Relaxed structures: Zr3STe5

Biaxial strain was applied to Zr3STe5 in the (0001) plane. Positive strain is tensile. Indices refer to the conventional cell of the ordered crystal (P3m1). The atoms and the rest of the lattice relaxed, so that the only stress is the imposed one.

Zr3STe5 (P3m1), -1% biaxial strain in the (0001) plane, relaxed in PBE+D3(BJ):
{"group": "P3m1", "cell": {"a": 3.796, "c": 19.455}, "sites": [["S", "1a", 0, 0, 0.082], ["Te", "1a", 0, 0, 0.4228], ["Te", "1a", 0, 0, 0.7645], ["Te", "1c", "2/3", "1/3", 0.2312], ["Te", "1c", "2/3", "1/3", 0.5729], ["Te", "1c", "2/3", "1/3", 0.9162], ["Zr", "1b", "1/3", "2/3", 0.0146], ["Zr", "1b", "1/3", "2/3", 0.327], ["Zr", "1b", "1/3", "2/3", 0.6688]]}

Zr3STe5 (P3m1), -2% biaxial strain in the (0001) plane, relaxed in PBE+D3(BJ):
{"group": "P3m1", "cell": {"a": 3.758, "c": 19.555}, "sites": [["S", "1a", 0, 0, 0.0829], ["Te", "1a", 0, 0, 0.4231], ["Te", "1a", 0, 0, 0.7648], ["Te", "1c", "2/3", "1/3", 0.2308], ["Te", "1c", "2/3", "1/3", 0.5724], ["Te", "1c", "2/3", "1/3", 0.9159], ["Zr", "1b", "1/3", "2/3", 0.0146], ["Zr", "1b", "1/3", "2/3", 0.327], ["Zr", "1b", "1/3", "2/3", 0.6687]]}

Zr3STe5 (P3m1), -3% biaxial strain in the (0001) plane, relaxed in PBE+D3(BJ):
{"group": "P3m1", "cell": {"a": 3.719, "c": 19.647}, "sites": [["S", "1a", 0, 0, 0.0837], ["Te", "1a", 0, 0, 0.4235], ["Te", "1a", 0, 0, 0.7651], ["Te", "1c", "2/3", "1/3", 0.2302], ["Te", "1c", "2/3", "1/3", 0.5719], ["Te", "1c", "2/3", "1/3", 0.9156], ["Zr", "1b", "1/3", "2/3", 0.0145], ["Zr", "1b", "1/3", "2/3", 0.3269], ["Zr", "1b", "1/3", "2/3", 0.6686]]}

Zr3STe5 (P3m1), -3% biaxial strain in the (0001) plane, other dimensions held, relaxed in PBE+D3(BJ):
{"group": "P3m1", "cell": {"a": 3.719, "c": 19.319}, "sites": [["S", "1a", 0, 0, 0.0849], ["Te", "1a", 0, 0, 0.4244], ["Te", "1a", 0, 0, 0.7666], ["Te", "1c", "2/3", "1/3", 0.2287], ["Te", "1c", "2/3", "1/3", 0.571], ["Te", "1c", "2/3", "1/3", 0.9144], ["Zr", "1b", "1/3", "2/3", 0.0145], ["Zr", "1b", "1/3", "2/3", 0.3265], ["Zr", "1b", "1/3", "2/3", 0.6689]]}
